Relaxed structures: CdP2

One point defect at a time was put into CdP2: P vacancy (site 1 of 2); Cd vacancy; Li interstitial. The perfect cell has 24 atoms. Its lattice was held, and the atoms relaxed.

A neutral P vacancy (site 1 of 2) in CdP2 (Pna21), 24-atom cell, spin-polarized, relaxed in PBEsol (Quantum ESPRESSO):
23
Lattice="0 5.3886 5.1574 0 -5.3886 5.1574 9.867 0 0" pbc="T T T"
Cd 8.194 0.516 1.305
P 5.854 -0.035 2.206
P 0.044 1.371 3.066
Cd 6.477 -2.038 3.742
Cd 1.621 -0.553 3.885
Cd 6.595 3.498 4.021
P 3.917 0.319 4.514
P 8.666 -3.034 4.646
P 8.684 2.281 4.667
P 4.878 -1.257 5.649
P 9.86 -1.519 5.655
P 9.751 3.893 5.687
P 4.882 4.205 5.77
Cd 3.382 -3.243 6.278
Cd 3.425 2.06 6.337
Cd 8.386 0.456 6.459
P 6.102 -0.338 7.231
P 1.202 2.996 7.223
P 1.194 -2.434 7.283
P 5.002 1.253 8.223
P 0.069 1.444 8.244
Cd 1.474 -0.571 9.038
P 3.748 0.275 9.769

A neutral Cd vacancy in CdP2 (Pna21), 24-atom cell, relaxed in r2SCAN (VASP):
23
Lattice="0 5.4319 5.1963 0 -5.4319 5.1963 9.9404 0 0" pbc="T T T"
Cd 8.418 0.557 1.297
P 6.146 -0.274 2.117
P 5.02 1.23 3.147
P 0.074 1.528 3.085
Cd 6.413 -2.181 3.928
Cd 1.529 -0.496 3.876
Cd 6.495 3.281 3.884
P 8.746 -3.01 4.699
P 3.823 0.29 4.708
P 8.768 2.41 4.692
P 9.929 -1.508 5.729
P 9.882 3.954 5.711
P 4.875 4.246 5.696
P 4.809 -1.334 5.805
Cd 8.444 0.548 6.471
Cd 3.441 2.179 6.45
P 1.275 -2.45 7.237
P 6.164 -0.363 7.218
P 1.187 3.051 7.296
P 5.017 1.186 8.268
P 0.053 1.516 8.318
Cd 1.527 -0.558 9.044
P 3.798 0.324 9.832

A neutral Cd vacancy in CdP2 (Pna21), 24-atom cell, relaxed in PBEsol (Quantum ESPRESSO):
23
Lattice="0 5.3886 5.1574 0 -5.3886 5.1574 9.867 0 0" pbc="T T T"
Cd 8.349 0.543 1.296
P 6.091 -0.328 2.105
P 4.816 1.268 2.882
P 0.075 1.484 3.078
Cd 6.413 3.18 3.773
Cd 6.391 -2.156 3.91
Cd 1.515 -0.483 3.883
P 3.812 0.388 4.628
P 8.682 -2.985 4.692
P 8.658 2.364 4.663
P 4.9 4.164 5.615
P 0.014 -1.485 5.74
P 4.752 -1.278 5.696
P 9.793 3.928 5.656
Cd 3.415 2.188 6.425
Cd 8.398 0.536 6.47
P 1.338 -2.481 7.197
P 6.101 -0.353 7.162
P 1.183 3.041 7.257
P 4.967 1.19 8.235
P 0.09 1.473 8.292
Cd 1.584 -0.591 8.996
P 3.772 0.407 9.897

A neutral Li interstitial in CdP2 (Pna21), 24-atom cell, relaxed in r2SCAN (VASP):
25
Lattice="0 5.4319 5.1963 0 -5.4319 5.1963 9.9404 0 0" pbc="T T T"
Cd 8.579 0.528 1.407
P 6.144 -0.165 2.071
P 5.009 1.321 3.18
P 0.127 1.533 3.206
Cd 6.639 -1.921 3.769
Cd 6.522 3.326 3.944
Cd 1.542 -0.55 3.96
P 3.813 0.305 4.749
P 8.775 2.429 4.748
P 8.744 -3.019 4.756
Li 6.116 -3.898 5.448
P 5 -1.231 5.729
P 4.889 4.255 5.726
P 9.866 -1.457 5.763
P 9.934 3.948 5.772
Cd 3.418 -3.207 6.537
Cd 8.446 0.592 6.523
Cd 3.458 2.167 6.506
P 1.191 -2.334 7.339
P 6.214 -0.294 7.337
P 1.214 3.04 7.368
P 5.105 1.294 8.316
P 0.057 1.504 8.366
Cd 1.522 -0.504 9.132
P 3.792 0.396 9.9

A neutral Li interstitial in CdP2 (Pna21), 24-atom cell, relaxed in PBEsol (Quantum ESPRESSO):
25
Lattice="0 5.3886 5.1574 0 -5.3886 5.1574 9.867 0 0" pbc="T T T"
Cd 8.5 0.532 1.389
P 6.112 -0.183 2.063
P 4.976 1.33 3.15
P 0.125 1.5 3.173
Cd 6.585 -1.918 3.752
Cd 1.532 -0.545 3.931
Cd 6.48 3.303 3.913
P 8.672 -3.004 4.722
P 3.769 0.317 4.716
P 8.696 2.399 4.715
Li 6.063 -3.858 5.431
P 9.797 -1.425 5.715
P 4.96 -1.237 5.684
P 9.859 3.937 5.721
P 4.856 4.197 5.677
Cd 3.397 -3.186 6.484
Cd 8.382 0.591 6.475
Cd 3.43 2.149 6.458
P 1.201 -2.309 7.287
P 6.182 -0.3 7.287
P 1.221 3.031 7.315
P 5.064 1.303 8.251
P 0.061 1.475 8.294
Cd 1.514 -0.504 9.062
P 3.75 0.397 9.828
